Orthorhombic Ti6CrSb2 from first principles

The starting structure is a calculated one from the Alexandria database (agm003500985).

Method
PBEsol: plane-wave DFT (VASP), gave the structure
MACE-MPA-0: machine-learned potential, relaxed for itself
r2SCAN: meta-GGA DFT (GPAW), at the PBEsol geometry

Computing times, on virtual CPUs of a shared AMD EPYC server
Method | k-points | One run
PBEsol (VASP) | 10×6×6 | not given
r2SCAN (GPAW) | 10×6×6 | 6.8 min on 8 CPUs
OFR2 (VASP) | 10×6×6 | not given
MACE-MPA-0 | n/a | under 1 s on 1 CPU
PBEsol+DMFT (w2dynamics) | 10×6×6 | not given
One run is the wall time to compute the 9-atom cell from scratch, at fixed geometry with those k-points, plus any analysis of its bands, orbitals and charges, which differs between methods. DMFT's k-points and times are for primitive cells, which can have fewer atoms, and one run covers its bands and all the iterations of its loop.

The relaxed crystal lies within 0.1 Å of the higher symmetry P-62m. In a test of crystals so near a higher symmetry, about one in twenty had stopped over 1 meV per atom short of its minimum. The properties listed below are for a state with no moment on Cr. The density of states is a broadened average over interpolated bands, and can be 20% or more from the value at the Fermi level itself.

Properties
Method | Formation energy (eV/atom) | Volume per atom (Å³) | Bulk modulus (GPa) | Density of states at E_F (states/eV per atom)
PBEsol | −0.342 | 17.15 | n/a | 1.10
MACE-MPA-0 | −0.336 | 17.59 | 114 | n/a
r2SCAN | n/a | n/a | n/a | 1.00

It has no band gap in PBEsol, and the states at the Fermi level are mainly Ti d. Dynamical mean-field theory (PBEsol+DMFT in w2dynamics; U = 4.5 eV and J = 0.7 eV on Cr d; U = 3.7 eV and J = 0.57 eV on Ti d; a static U of 2 eV on Sb p) describes the paramagnet at 600 K. Such results depend on U and J, and some true Mott insulators stay metals. The paramagnet is a Fermi liquid. It has a mass enhancement of 1.2 and no large unscreened d moment.

Stability
At 0 K, MACE-MPA-0 finds no imaginary vibration in a supercell of 18 atoms.

Structure
{"space_group": "Amm2 (No. 38)", "abc_angstrom": [3.377, 12.6, 7.257], "angles": [90, 90, 90], "sites": [["Ti", "2a", 0, 0, 0.0016], ["Ti", "2b", 0.5, 0, 0.6246], ["Ti", "4d", 0, 0.3082, 0.0761], ["Ti", "4e", 0.5, 0.1207, 0.2648], ["Cr", "2a", 0, 0, 0.3825], ["Sb", "4e", 0.5, 0.3336, 0.3845]]}